Y2LuAlS6 (R3)

This crystal was modelled from Y2ScAlS6 (R3) by replacing Sc by Lu.

Method
Structure relaxed by r2SCAN in our DFT code. Relaxed separately: the hybrid HSE06 (VASP), PBEsol (our DFT code) and the machine-learned potential MACE-MPA-0+D3(BJ).

Computing times, on virtual CPUs of a shared AMD EPYC server
Method | k-points | One run
r2SCAN (our DFT code) | 5×5×5 | 68 s on 1 CPU
PBEsol (our DFT code) | 5×5×5 | 28 s on 1 CPU
r2SCAN+D3(BJ) (our DFT code) | 5×5×5 | 30 s on 1 CPU
DD-r2SCANH (VASP) | 3×3×3 | not given
HSE06 (VASP) | 3×3×3 | not given
MACE-MPA-0+D3(BJ) | n/a | under 1 s on 1 CPU
One run is the wall time to compute the 10-atom cell from scratch, at fixed geometry with those k-points, plus any analysis of its bands, orbitals and charges, which differs between methods. One run of DD-r2SCANH (VASP) leaves out the run for its permittivity. Semilocal runs correct the energies, forces and stresses of HSE06 (VASP) for a coarse k-mesh, and a single run's time leaves them out.

The formation energy's elemental references include the S8 molecule. The HSE06 k-mesh is coarse, which can put its gap about 0.05 eV off.

Properties
Property | r2SCAN | HSE06 | PBEsol | MACE-MPA-0+D3(BJ)
Band gap (eV) | 2.60 | 3.18 | 2.09 | n/a
Formation energy (eV/atom) | −2.056 | −1.950 | −1.810 | −1.910
Volume per atom (Å³) | 22.59 | 22.55 | 21.98 | 21.82
Mean static permittivity | 16.2 | n/a | 17.2 | n/a
Bulk modulus (GPa) | n/a | n/a | 78 | 81
Harmonic-mean electron mass (m_e) | 1.031 | 0.977 | 1.069 | n/a

In r2SCAN the gap is indirect; the valence edge is mainly S p; the conduction edge is mainly Y d and Lu d. TM in the program VASP has no result, as its relaxation didn't settle in 14 steps.

Stability
At 0 K, r2SCAN finds no imaginary vibration at the zone centre.

Structure
{"space_group": "R3 (No. 146, hexagonal axes)", "abc_angstrom": [6.663, 6.663, 17.625], "angles": [90, 90, 120], "sites": [["Al", "3a", 0, 0, 0.7041], ["S", "9b", 0.334, 0.0437, 0.1078], ["S", "9b", 0.3075, 0.3651, 0.281], ["Lu", "3a", 0, 0, 0.2066], ["Y", "3a", 0, 0, 0.0029], ["Y", "3a", 0, 0, 0.5015]]}

Y has 6 S at 2.69 to 2.79 Å; Lu has 6 S at 2.62 to 2.72 Å; Al has 6 S at 2.43 to 2.49 Å.